Relaxed structures: ScAl3C3

In ScAl3C3, one Al atom in 18 (4-fold site) was replaced by Si or Sn. All runs used one cell of 42 atoms, in which the atoms and the lattice relaxed.

Si substituting for Al (4-fold site) in ScAl3C3 (P63/mmc), 1 in 18, relaxed in r2SCAN (VASP):
{"group": "P31m", "cell": {"a": 5.785, "c": 16.657}, "sites": [["Al", "1a", 0, 0, 0.2629], ["Al", "1a", 0, 0, 0.8696], ["Al", "2b", "1/3", "2/3", 0.2401], ["Al", "2b", "1/3", "2/3", 0.6311], ["Al", "2b", "1/3", "2/3", 0.87], ["Al", "3c", 0, 0.6565, 0.3699], ["Al", "3c", 0, 0.6653, 0.751], ["Al", "3c", 0, 0.6762, 0.1292], ["C", "1a", 0, 0, 0.0819], ["C", "1a", 0, 0, 0.4073], ["C", "1a", 0, 0, 0.7455], ["C", "2b", "1/3", "2/3", 0.0906], ["C", "2b", "1/3", "2/3", 0.4169], ["C", "2b", "1/3", "2/3", 0.7501], ["C", "3c", 0, 0.6668, 0.2499], ["C", "3c", 0, 0.6675, 0.9102], ["C", "3c", 0, 0.683, 0.5931], ["Sc", "3c", 0, 0.3323, 0.4989], ["Sc", "3c", 0, 0.3333, 0.9994], ["Si", "1a", 0, 0, 0.6303]]}

Si substituting for Al (4-fold site) in ScAl3C3 (P63/mmc), 1 in 18, relaxed in PBEsol (VASP):
{"group": "P31m", "cell": {"a": 5.782, "c": 16.581}, "sites": [["Al", "1a", 0, 0, 0.1294], ["Al", "1a", 0, 0, 0.7382], ["Al", "2b", "1/3", "2/3", 0.129], ["Al", "2b", "1/3", "2/3", 0.3698], ["Al", "2b", "1/3", "2/3", 0.7596], ["Al", "3c", 0, 0.3241, 0.8718], ["Al", "3c", 0, 0.3346, 0.2488], ["Al", "3c", 0, 0.343, 0.6292], ["C", "1a", 0, 0, 0.2547], ["C", "1a", 0, 0, 0.591], ["C", "1a", 0, 0, 0.919], ["C", "2b", "1/3", "2/3", 0.2499], ["C", "2b", "1/3", "2/3", 0.5817], ["C", "2b", "1/3", "2/3", 0.9108], ["C", "3c", 0, 0.3168, 0.4083], ["C", "3c", 0, 0.3325, 0.0887], ["C", "3c", 0, 0.3333, 0.7501], ["Sc", "3c", 0, 0.6664, 0.0006], ["Sc", "3c", 0, 0.6679, 0.5009], ["Si", "1a", 0, 0, 0.3706]]}

Sn substituting for Al (4-fold site) in ScAl3C3 (P63/mmc), 1 in 18, relaxed in r2SCAN (VASP):
{"group": "P31m", "cell": {"a": 5.82, "c": 16.836}, "sites": [["Al", "1a", 0, 0, 0.1239], ["Al", "1a", 0, 0, 0.7672], ["Al", "2b", "1/3", "2/3", 0.1253], ["Al", "2b", "1/3", "2/3", 0.3689], ["Al", "2b", "1/3", "2/3", 0.7443], ["Al", "3c", 0, 0.3232, 0.6334], ["Al", "3c", 0, 0.3369, 0.2325], ["Al", "3c", 0, 0.344, 0.8711], ["C", "1a", 0, 0, 0.2437], ["C", "1a", 0, 0, 0.5852], ["C", "1a", 0, 0, 0.9068], ["C", "2b", "1/3", "2/3", 0.2484], ["C", "2b", "1/3", "2/3", 0.5945], ["C", "2b", "1/3", "2/3", 0.9162], ["C", "3c", 0, 0.3326, 0.7522], ["C", "3c", 0, 0.3338, 0.0917], ["C", "3c", 0, 0.3495, 0.4187], ["Sc", "3c", 0, 0.6622, 0.505], ["Sc", "3c", 0, 0.6668, 0.998], ["Sn", "1a", 0, 0, 0.3703]]}

Sn substituting for Al (4-fold site) in ScAl3C3 (P63/mmc), 1 in 18, relaxed in PBEsol (VASP):
{"group": "P31m", "cell": {"a": 5.816, "c": 16.753}, "sites": [["Al", "1a", 0, 0, 0.2342], ["Al", "1a", 0, 0, 0.8766], ["Al", "2b", "1/3", "2/3", 0.2564], ["Al", "2b", "1/3", "2/3", 0.6302], ["Al", "2b", "1/3", "2/3", 0.8754], ["Al", "3c", 0, 0.6564, 0.1282], ["Al", "3c", 0, 0.6632, 0.7665], ["Al", "3c", 0, 0.6769, 0.3678], ["C", "1a", 0, 0, 0.0913], ["C", "1a", 0, 0, 0.416], ["C", "1a", 0, 0, 0.7559], ["C", "2b", "1/3", "2/3", 0.0823], ["C", "2b", "1/3", "2/3", 0.4064], ["C", "2b", "1/3", "2/3", 0.7515], ["C", "3c", 0, 0.6509, 0.5804], ["C", "3c", 0, 0.6664, 0.9098], ["C", "3c", 0, 0.6672, 0.2479], ["Sc", "3c", 0, 0.333, 0.0019], ["Sc", "3c", 0, 0.3381, 0.4951], ["Sn", "1a", 0, 0, 0.6287]]}
